Mo3Al5 (Cmmm)

Mo3Al5 was built from Ta3Al5 (Cmmm) by replacing Ta by Mo.

Structure relaxed by r2SCAN in our DFT code. Also run on that structure: the hybrid HSE06 (our DFT code). Relaxed separately: PBEsol (our DFT code).

Computing times, on virtual CPUs of a shared AMD EPYC server
Method | k-points | One run
r2SCAN (our DFT code) | 6×6×10 | 29 s on 1 CPU
PBEsol (our DFT code) | 6×6×10 | 28 s on 1 CPU
MS2 (VASP) | 6×6×10 | not given
HSE06 (our DFT code) | 5×5×8 | 49 s on 2 CPUs
One run is the wall time to compute the 8-atom cell from scratch, at fixed geometry with those k-points, plus any analysis of its bands, orbitals and charges, which differs between methods.

The resistivity is only the part that phonons cause in a perfect, ordered crystal, by the Boltzmann equation with harmonic phonons and no thermal expansion. In tests, half of 74 compounds measured 1.1 to 2 times r2SCAN's value, or 1.2 to 2.1 times PBEsol's, in part from their defects. A quarter measured more, carbides often several times as much, and a few about a third less than was computed. The mean over directions is the inverse of the mean conductivity, and is near a polycrystal's value. HSE06 tends to make a metal's bands too wide and its moments too large, so a GGA is often nearer to measurement. The density of states is a broadened average over interpolated bands, and can be 20% or more from the value at the Fermi level itself.

The crystal is orthorhombic (Cmmm). Its primitive cell in POSCAR format:
Mo3Al5
1.0
4.0468 -4.1767 0
4.0468 4.1767 0
0 0 3.5479
Al Mo
5 3
Direct
0.5 0.5 0
0 0.5 0
0.5 0 0
0.76 0.24 0.5
0.24 0.76 0.5
0 0 0
0.2722 0.2722 0.5
0.7278 0.7278 0.5

Property | r2SCAN | HSE06 | PBEsol
Formation energy (eV/atom) | −0.190 | n/a | −0.146
Volume per atom (Å³) | 14.99 | n/a | 14.86
Resistivity from phonons at 300 K (mean over directions), in μΩ cm | 44.5 | n/a | 45.1
Bulk modulus (GPa) | n/a | n/a | 166
Density of states at E_F (states/eV per atom) | 0.61 | 0.48 | 0.66

It has no band gap in r2SCAN, and the states at the Fermi level are mainly Mo d. It has none in HSE06 either. The machine-learned potential SevenNet-0 has no result, as it relaxes the crystal to another structure. The force field EAM has no result, as it relaxes the crystal to another structure.

At 0 K, r2SCAN finds no imaginary vibration in a supercell of 128 atoms.